MgScCu3Ag (R3m)

MgScCu3Ag was modelled from MgScCu4 (F-43m) by replacing 25% of the Cu by Ag in an ordered pattern.

How was it computed?
The geometry is from r2SCAN (our DFT code, 500 eV cutoff) under symmetry constraints. Values from the hybrid HSE06 (our DFT code) and PBEsol (our DFT code) follow a separate relaxation.

Computing times, on virtual CPUs of a shared AMD EPYC server
Method | k-points | One run
r2SCAN (our DFT code) | 9×9×9 | 93 s on 1 CPU
PBEsol (our DFT code) | 9×9×9 | 67 s on 1 CPU
r2SCAN+D3(BJ)-ATM+SOC (our DFT code) | 9×9×9 | 97 s on 2 CPUs
r2SCAN-L (VASP) | 9×9×9 | not given
HSE06 (our DFT code) | 7×7×7 | 75 s on 4 CPUs
One run is the wall time to compute the 6-atom cell from scratch, at fixed geometry with those k-points, plus any analysis of its bands, orbitals and charges, which differs between methods.

HSE06 tends to make a metal's bands too wide and its moments too large, so a GGA is often nearer to measurement. The density of states is a broadened average over interpolated bands, and can be 20% or more from the value at the Fermi level itself. The k-mesh alone can make changes of about 3% in the density of states, so its trend here is hardly resolved.

What does the calculation predict?
Formation energy (eV/atom): r2SCAN gives −0.172, HSE06 gives −0.171, PBEsol gives −0.188
Volume per atom (Å³): r2SCAN gives 15.51, HSE06 gives 16.01, PBEsol gives 15.22
Bulk modulus (GPa): HSE06 gives 92, PBEsol gives 110
Density of states within 0.4 eV of E_F (states/eV per atom): r2SCAN gives 0.49, HSE06 gives 0.41, PBEsol gives 0.52
Shear modulus (GPa): HSE06 gives 48, PBEsol gives 50

It has no band gap in r2SCAN. It has none in HSE06 either.

What is known of its stability?
At 0 K, r2SCAN finds no imaginary vibration at the zone centre. Its r2SCAN energy of mixing from MgScCu4 and MgScAg4 in the F-43m structure is +32 meV/atom.

Where are the atoms?
data_MgScCu3Ag
_symmetry_space_group_name_H-M 'R3m'
_symmetry_Int_Tables_number 160
_cell_length_a 5.014
_cell_length_b 5.014
_cell_length_c 12.82
_cell_angle_alpha 90
_cell_angle_beta 90
_cell_angle_gamma 120
loop_
_atom_site_label
_atom_site_fract_x
_atom_site_fract_y
_atom_site_fract_z
Mg1 0 0 0.2463
Sc1 0 0 0.0056
Ag1 0 0 0.6239
Cu1 0.0005 0.5003 0.1248